Relaxed structures: Ge2Sc2Te5

Biaxial strain was applied to Ge2Sc2Te5 in the (0001) plane. Positive strain is tensile. Indices refer to the conventional cell of the ordered crystal (P-3m1). The atoms and the rest of the lattice relaxed, so that the only stress is the imposed one.

Ge2Sc2Te5 (P-3m1), -2.4% biaxial strain in the (0001) plane, relaxed in rVV10:
{"group": "P-3m1", "cell": {"a": 4.133, "c": 17.555}, "sites": [["Ge", "2d", "1/3", "2/3", 0.8973], ["Sc", "2c", 0, 0, 0.3184], ["Te", "1a", 0, 0, 0], ["Te", "2d", "1/3", "2/3", 0.2076], ["Te", "2d", "1/3", "2/3", 0.5927]]}

Ge2Sc2Te5 (P-3m1), -1.2% biaxial strain in the (0001) plane, relaxed in rVV10:
{"group": "P-3m1", "cell": {"a": 4.184, "c": 17.401}, "sites": [["Ge", "2d", "1/3", "2/3", 0.8975], ["Sc", "2c", 0, 0, 0.3185], ["Te", "1a", 0, 0, 0], ["Te", "2d", "1/3", "2/3", 0.2075], ["Te", "2d", "1/3", "2/3", 0.5935]]}

Ge2Sc2Te5 (P-3m1), +1.2% biaxial strain in the (0001) plane, relaxed in rVV10:
{"group": "P-3m1", "cell": {"a": 4.285, "c": 17.093}, "sites": [["Ge", "2d", "1/3", "2/3", 0.8979], ["Sc", "2c", 0, 0, 0.3187], ["Te", "1a", 0, 0, 0], ["Te", "2d", "1/3", "2/3", 0.2074], ["Te", "2d", "1/3", "2/3", 0.5952]]}

Ge2Sc2Te5 (P-3m1), +2.4% biaxial strain in the (0001) plane, relaxed in rVV10:
{"group": "P-3m1", "cell": {"a": 4.336, "c": 16.928}, "sites": [["Ge", "2d", "1/3", "2/3", 0.8981], ["Sc", "2c", 0, 0, 0.3189], ["Te", "1a", 0, 0, 0], ["Te", "2d", "1/3", "2/3", 0.2076], ["Te", "2d", "1/3", "2/3", 0.5959]]}

Ge2Sc2Te5 (P-3m1), +2.4% biaxial strain in the (0001) plane, other dimensions held, relaxed in rVV10:
{"group": "P-3m1", "cell": {"a": 4.336, "c": 17.247}, "sites": [["Ge", "2d", "1/3", "2/3", 0.8987], ["Sc", "2c", 0, 0, 0.3162], ["Te", "1a", 0, 0, 0], ["Te", "2d", "1/3", "2/3", 0.2057], ["Te", "2d", "1/3", "2/3", 0.5996]]}
